Relaxed structures: Ba2RuN2

In Ba2RuN2, every Ru atom was replaced by Fe or Os. Each began in the structure of Ba2RuN2, and the atoms and the lattice relaxed within its symmetry.

Ba2RuN2 (I4/mmm), relaxed in r2SCAN (VASP):
{"group": "I4/mmm", "cell": {"a": 4.166, "c": 13.07}, "sites": [["Ba", "4e", 0, 0, 0.3613], ["N", "4e", 0, 0, 0.1384], ["Ru", "2a", 0, 0, 0]]}

Ba2RuN2 (I4/mmm), relaxed in PBEsol (VASP):
{"group": "I4/mmm", "cell": {"a": 4.102, "c": 12.954}, "sites": [["Ba", "4e", 0, 0, 0.3617], ["N", "4e", 0, 0, 0.139], ["Ru", "2a", 0, 0, 0]]}

Ba2RuN2 (I4/mmm), relaxed in mBEEF (VASP):
{"group": "I4/mmm", "cell": {"a": 4.185, "c": 13.072}, "sites": [["Ba", "4e", 0, 0, 0.3616], ["N", "4e", 0, 0, 0.1377], ["Ru", "2a", 0, 0, 0]]}

Ba2RuN2 (I4/mmm), relaxed in HSE06 (VASP):
{"group": "I4/mmm", "cell": {"a": 4.16, "c": 13.053}, "sites": [["Ba", "4e", 0, 0, 0.3606], ["N", "4e", 0, 0, 0.1377], ["Ru", "2a", 0, 0, 0]]}

Ba2OsN2 (I4/mmm), relaxed in mBEEF (VASP):
{"group": "I4/mmm", "cell": {"a": 4.218, "c": 12.932}, "sites": [["Ba", "4e", 0, 0, 0.3635], ["N", "4e", 0, 0, 0.1401], ["Os", "2a", 0, 0, 0]]}

Ba2OsN2 (I4/mmm), relaxed in HSE06 (VASP):
{"group": "I4/mmm", "cell": {"a": 4.198, "c": 12.935}, "sites": [["Ba", "4e", 0, 0, 0.3616], ["N", "4e", 0, 0, 0.1405], ["Os", "2a", 0, 0, 0]]}

Ba2OsN2 (I4/mmm), relaxed in ωB97X (VASP):
{"group": "I4/mmm", "cell": {"a": 4.246, "c": 13.125}, "sites": [["Ba", "4e", 0, 0, 0.3599], ["N", "4e", 0, 0, 0.1389], ["Os", "2a", 0, 0, 0]]}
